Computed properties of RuCoNi2Si8 (R3m)

The starting structure is that of CoSi2 (Fm-3m), with 1/2 of the Co replaced by Ni and 1/4 of the Co replaced by Ru in one ordered arrangement.

Method
We optimised the atoms and lattice with plane-wave PBEsol in VASP, keeping the symmetry. For comparison we relaxed it with the machine-learned potential SevenNet-0.

Computing times, on virtual CPUs of a shared server
Method | k-points | One run
PBEsol (VASP) | 9×9×9 | 4.2 min on 2 CPUs
r2SCAN (VASP) | 9×9×9 | 3 min on 16 CPUs
SevenNet-0 | n/a | under 1 s on 1 CPU
One run is the wall time to compute the 12-atom cell from scratch, at fixed geometry with those k-points, plus any analysis of its bands, orbitals and charges, which differs between methods.

A machine-learned potential finds that this structure, once disturbed, distorts and gains at least 8 meV per atom. The density of states is a broadened average over interpolated bands, and can be 20% or more from the value at the Fermi level itself. The properties listed below are for a state with no moment on Co or Ni. The k-mesh alone can make changes of about 3% in the density of states, so its trend here is hardly resolved.

Structure
The crystal is trigonal (R3m). Its primitive cell in fractional coordinates:
a, b, c = 3.805, 3.805, 12.884 Å; α, β, γ = 98.49°, 98.49°, 60°
Si 0.9349 0.9349 0.8048
Si 0.3066 0.3066 0.9197
Si 0.1879 0.1879 0.5636
Si 0.5624 0.5624 0.6873
Si 0.4387 0.4387 0.3161
Si 0.814 0.814 0.4421
Si 0.6909 0.6909 0.0728
Si 0.0642 0.0642 0.1925
Co 0.2467 0.2467 0.7401
Ni 0.4997 0.4997 0.4991
Ni 0.7534 0.7534 0.2601
Ru 0.0006 0.0006 0.0018

Properties
Property | Method and value
Formation energy (eV/atom) | PBEsol gives −0.475, SevenNet-0 gives −0.419
Volume per atom (Å³) | PBEsol gives 13.27, SevenNet-0 gives 13.68
Bulk modulus (GPa) | SevenNet-0 gives 159
Density of states within 0.4 eV of E_F (states/eV per atom) | PBEsol gives 0.28

It has no band gap in PBEsol. The tight-binding model GFN1-xTB disagrees on the volume per atom, giving 14.93 Å³.

Stability
At 0 K, SevenNet-0 finds it unstable, with imaginary vibration in a supercell of 48 atoms (down to 92i cm⁻¹).